Relaxed structures: GaAl3N2P2

In GaAl3N2P2, every P atom was replaced by As or Sb. Each began in the structure of GaAl3N2P2, and the atoms and the lattice relaxed within its symmetry.

GaAl3N2P2 (P3m1), relaxed in r2SCAN+SOC (our DFT code):
{"group": "P3m1", "cell": {"a": 3.503, "c": 11.538}, "sites": [["Al", "1a", 0, 0, 0.2521], ["Al", "1c", "2/3", "1/3", 0.5427], ["Al", "1c", "2/3", "1/3", 0.9617], ["Ga", "1a", 0, 0, 0.7533], ["N", "1a", 0, 0, 0.9211], ["N", "1c", "2/3", "1/3", 0.707], ["P", "1a", 0, 0, 0.4559], ["P", "1c", "2/3", "1/3", 0.1663]]}

GaAl3N2P2 (P3m1), relaxed in TM (VASP):
{"group": "P3m1", "cell": {"a": 3.487, "c": 11.534}, "sites": [["Al", "1a", 0, 0, 0.2525], ["Al", "1c", "2/3", "1/3", 0.5434], ["Al", "1c", "2/3", "1/3", 0.9608], ["Ga", "1a", 0, 0, 0.7532], ["N", "1a", 0, 0, 0.9222], ["N", "1c", "2/3", "1/3", 0.7075], ["P", "1a", 0, 0, 0.4553], ["P", "1c", "2/3", "1/3", 0.1651]]}

GaAl3N2P2 (P3m1), relaxed in HISS+SOC (our DFT code):
{"group": "P3m1", "cell": {"a": 3.479, "c": 11.49}, "sites": [["Al", "1a", 0, 0, 0.252], ["Al", "1c", "2/3", "1/3", 0.5432], ["Al", "1c", "2/3", "1/3", 0.9617], ["Ga", "1a", 0, 0, 0.7533], ["N", "1a", 0, 0, 0.9202], ["N", "1c", "2/3", "1/3", 0.7072], ["P", "1a", 0, 0, 0.4562], ["P", "1c", "2/3", "1/3", 0.1662]]}

GaAl3N2P2 (P3m1), relaxed in optB88-vdW (SIESTA):
{"group": "P3m1", "cell": {"a": 3.552, "c": 11.708}, "sites": [["Al", "1a", 0, 0, 0.2523], ["Al", "1c", "2/3", "1/3", 0.5415], ["Al", "1c", "2/3", "1/3", 0.9628], ["Ga", "1a", 0, 0, 0.7533], ["N", "1a", 0, 0, 0.9222], ["N", "1c", "2/3", "1/3", 0.7059], ["P", "1a", 0, 0, 0.4552], ["P", "1c", "2/3", "1/3", 0.1668]]}

GaAl3N2As2 (P3m1), relaxed in r2SCAN+SOC (our DFT code):
{"group": "P3m1", "cell": {"a": 3.576, "c": 11.769}, "sites": [["Al", "1a", 0, 0, 0.253], ["Al", "1c", "2/3", "1/3", 0.5513], ["Al", "1c", "2/3", "1/3", 0.9531], ["As", "1a", 0, 0, 0.4586], ["As", "1c", "2/3", "1/3", 0.1616], ["Ga", "1a", 0, 0, 0.7533], ["N", "1a", 0, 0, 0.9175], ["N", "1c", "2/3", "1/3", 0.7117]]}

GaAl3N2As2 (P3m1), relaxed in TM (VASP):
{"group": "P3m1", "cell": {"a": 3.556, "c": 11.801}, "sites": [["Al", "1a", 0, 0, 0.254], ["Al", "1c", "2/3", "1/3", 0.5532], ["Al", "1c", "2/3", "1/3", 0.9511], ["As", "1a", 0, 0, 0.4584], ["As", "1c", "2/3", "1/3", 0.1597], ["Ga", "1a", 0, 0, 0.7528], ["N", "1a", 0, 0, 0.9179], ["N", "1c", "2/3", "1/3", 0.713]]}

GaAl3N2As2 (P3m1), relaxed in HSE06 (our DFT code):
{"group": "P3m1", "cell": {"a": 3.573, "c": 11.766}, "sites": [["Al", "1a", 0, 0, 0.2528], ["Al", "1c", "2/3", "1/3", 0.5514], ["Al", "1c", "2/3", "1/3", 0.9531], ["As", "1a", 0, 0, 0.459], ["As", "1c", "2/3", "1/3", 0.1615], ["Ga", "1a", 0, 0, 0.7533], ["N", "1a", 0, 0, 0.9171], ["N", "1c", "2/3", "1/3", 0.7119]]}

GaAl3N2As2 (P3m1), relaxed in HISS+SOC (our DFT code):
{"group": "P3m1", "cell": {"a": 3.555, "c": 11.702}, "sites": [["Al", "1a", 0, 0, 0.2523], ["Al", "1c", "2/3", "1/3", 0.5505], ["Al", "1c", "2/3", "1/3", 0.9544], ["As", "1a", 0, 0, 0.459], ["As", "1c", "2/3", "1/3", 0.1622], ["Ga", "1a", 0, 0, 0.7536], ["N", "1a", 0, 0, 0.9167], ["N", "1c", "2/3", "1/3", 0.7113]]}

GaAl3N2As2 (P3m1), relaxed in optB88-vdW (SIESTA):
{"group": "P3m1", "cell": {"a": 3.635, "c": 11.961}, "sites": [["Al", "1a", 0, 0, 0.2529], ["Al", "1c", "2/3", "1/3", 0.5504], ["Al", "1c", "2/3", "1/3", 0.954], ["As", "1a", 0, 0, 0.4582], ["As", "1c", "2/3", "1/3", 0.162], ["Ga", "1a", 0, 0, 0.7533], ["N", "1a", 0, 0, 0.9184], ["N", "1c", "2/3", "1/3", 0.7108]]}

GaAl3N2Sb2 (P3m1), unstable to distortion according to a learned potential, relaxed in r2SCAN (our DFT code) (doubtful):
{"group": "P3m1", "cell": {"a": 3.122, "c": 17.12}, "sites": [["Al", "1a", 0, 0, 0.2808], ["Al", "1c", "2/3", "1/3", 0.6243], ["Al", "1c", "2/3", "1/3", 0.9246], ["Ga", "1a", 0, 0, 0.7752], ["N", "1a", 0, 0, 0.8901], ["N", "1c", "2/3", "1/3", 0.7363], ["Sb", "1a", 0, 0, 0.4439], ["Sb", "1c", "2/3", "1/3", 0.0848]]}

GaAl3N2Sb2 (P3m1), unstable to distortion according to a learned potential, relaxed in PBEsol (our DFT code):
{"group": "P3m1", "cell": {"a": 3.121, "c": 16.283}, "sites": [["Al", "1a", 0, 0, 0.2699], ["Al", "1c", "2/3", "1/3", 0.6142], ["Al", "1c", "2/3", "1/3", 0.9302], ["Ga", "1a", 0, 0, 0.773], ["N", "1a", 0, 0, 0.8944], ["N", "1c", "2/3", "1/3", 0.7328], ["Sb", "1a", 0, 0, 0.4455], ["Sb", "1c", "2/3", "1/3", 0.1]]}

GaAl3N2Sb2 (P3m1), unstable to distortion according to a learned potential, relaxed in r2SCAN+SOC (our DFT code):
{"group": "P3m1", "cell": {"a": 3.123, "c": 17.089}, "sites": [["Al", "1a", 0, 0, 0.2809], ["Al", "1c", "2/3", "1/3", 0.6239], ["Al", "1c", "2/3", "1/3", 0.9246], ["Ga", "1a", 0, 0, 0.775], ["N", "1a", 0, 0, 0.8901], ["N", "1c", "2/3", "1/3", 0.7362], ["Sb", "1a", 0, 0, 0.4443], ["Sb", "1c", "2/3", "1/3", 0.0851]]}

GaAl3N2Sb2 (P3m1), unstable to distortion according to a learned potential, relaxed in HSE06 (our DFT code):
{"group": "P3m1", "cell": {"a": 3.105, "c": 17.109}, "sites": [["Al", "1a", 0, 0, 0.2783], ["Al", "1c", "2/3", "1/3", 0.6247], ["Al", "1c", "2/3", "1/3", 0.9253], ["Ga", "1a", 0, 0, 0.7756], ["N", "1a", 0, 0, 0.8906], ["N", "1c", "2/3", "1/3", 0.7367], ["Sb", "1a", 0, 0, 0.443], ["Sb", "1c", "2/3", "1/3", 0.0858]]}

GaAl3N2Sb2 (P3m1), unstable to distortion according to a learned potential, relaxed in HISS+SOC (our DFT code):
{"group": "P3m1", "cell": {"a": 3.092, "c": 17.155}, "sites": [["Al", "1a", 0, 0, 0.2795], ["Al", "1c", "2/3", "1/3", 0.6267], ["Al", "1c", "2/3", "1/3", 0.9244], ["Ga", "1a", 0, 0, 0.7761], ["N", "1a", 0, 0, 0.8899], ["N", "1c", "2/3", "1/3", 0.7378], ["Sb", "1a", 0, 0, 0.4423], ["Sb", "1c", "2/3", "1/3", 0.0834]]}

GaAl3N2Sb2 (P3m1), unstable to distortion according to a learned potential, relaxed in optB88-vdW (SIESTA):
{"group": "P3m1", "cell": {"a": 3.175, "c": 17.219}, "sites": [["Al", "1a", 0, 0, 0.279], ["Al", "1c", "2/3", "1/3", 0.622], ["Al", "1c", "2/3", "1/3", 0.9255], ["Ga", "1a", 0, 0, 0.775], ["N", "1a", 0, 0, 0.8911], ["N", "1c", "2/3", "1/3", 0.7356], ["Sb", "1a", 0, 0, 0.4454], ["Sb", "1c", "2/3", "1/3", 0.0863]]}

GaAl3N2As2 (P3m1), held on the lattice of GaAl3N2P2, relaxed in r2SCAN+SOC (our DFT code):
{"group": "P3m1", "cell": {"a": 3.503, "c": 11.539}, "sites": [["Al", "1a", 0, 0, 0.2534], ["Al", "1c", "2/3", "1/3", 0.5522], ["Al", "1c", "2/3", "1/3", 0.9516], ["As", "1a", 0, 0, 0.458], ["As", "1c", "2/3", "1/3", 0.1597], ["Ga", "1a", 0, 0, 0.7528], ["N", "1a", 0, 0, 0.9186], ["N", "1c", "2/3", "1/3", 0.7137]]}

GaAl3N2As2 (P3m1), held on the lattice of GaAl3N2P2, relaxed in TM (VASP):
{"group": "P3m1", "cell": {"a": 3.49, "c": 11.526}, "sites": [["Al", "1a", 0, 0, 0.2543], ["Al", "1c", "2/3", "1/3", 0.5544], ["Al", "1c", "2/3", "1/3", 0.9487], ["As", "1a", 0, 0, 0.4584], ["As", "1c", "2/3", "1/3", 0.1577], ["Ga", "1a", 0, 0, 0.7518], ["N", "1a", 0, 0, 0.9189], ["N", "1c", "2/3", "1/3", 0.7158]]}

GaAl3N2As2 (P3m1), held on the lattice of GaAl3N2P2, relaxed in HSE06 (our DFT code):
{"group": "P3m1", "cell": {"a": 3.497, "c": 11.536}, "sites": [["Al", "1a", 0, 0, 0.2532], ["Al", "1c", "2/3", "1/3", 0.5522], ["Al", "1c", "2/3", "1/3", 0.9519], ["As", "1a", 0, 0, 0.4582], ["As", "1c", "2/3", "1/3", 0.1597], ["Ga", "1a", 0, 0, 0.7529], ["N", "1a", 0, 0, 0.9182], ["N", "1c", "2/3", "1/3", 0.7138]]}

GaAl3N2As2 (P3m1), held on the lattice of GaAl3N2P2, relaxed in HISS+SOC (our DFT code):
{"group": "P3m1", "cell": {"a": 3.479, "c": 11.49}, "sites": [["Al", "1a", 0, 0, 0.2527], ["Al", "1c", "2/3", "1/3", 0.5513], ["Al", "1c", "2/3", "1/3", 0.9536], ["As", "1a", 0, 0, 0.458], ["As", "1c", "2/3", "1/3", 0.1605], ["Ga", "1a", 0, 0, 0.7533], ["N", "1a", 0, 0, 0.9178], ["N", "1c", "2/3", "1/3", 0.7128]]}

GaAl3N2As2 (P3m1), held on the lattice of GaAl3N2P2, relaxed in optB88-vdW (SIESTA):
{"group": "P3m1", "cell": {"a": 3.553, "c": 11.704}, "sites": [["Al", "1a", 0, 0, 0.2534], ["Al", "1c", "2/3", "1/3", 0.5515], ["Al", "1c", "2/3", "1/3", 0.9522], ["As", "1a", 0, 0, 0.4578], ["As", "1c", "2/3", "1/3", 0.1599], ["Ga", "1a", 0, 0, 0.7528], ["N", "1a", 0, 0, 0.9193], ["N", "1c", "2/3", "1/3", 0.713]]}
